Relaxed structures: Sr2TiRuO6

In Sr2TiRuO6, every Sr atom was replaced by Ca, Ba or Pb. Each began in the structure of Sr2TiRuO6, and the atoms and the lattice relaxed within its symmetry.

Ba2TiRuO6 (P4/mmm), held on the lattice of Sr2TiRuO6, spin-polarized, relaxed in PBE (Quantum ESPRESSO):
{"group": "P4/mmm", "cell": {"a": 3.929, "c": 7.942}, "sites": [["Ba", "2g", 0, 0, 0.2485], ["O", "2e", 0, 0.5, 0.5], ["O", "2f", 0, 0.5, 0], ["O", "2h", 0.5, 0.5, 0.2462], ["Ru", "1d", 0.5, 0.5, 0.5], ["Ti", "1c", 0.5, 0.5, 0]]}
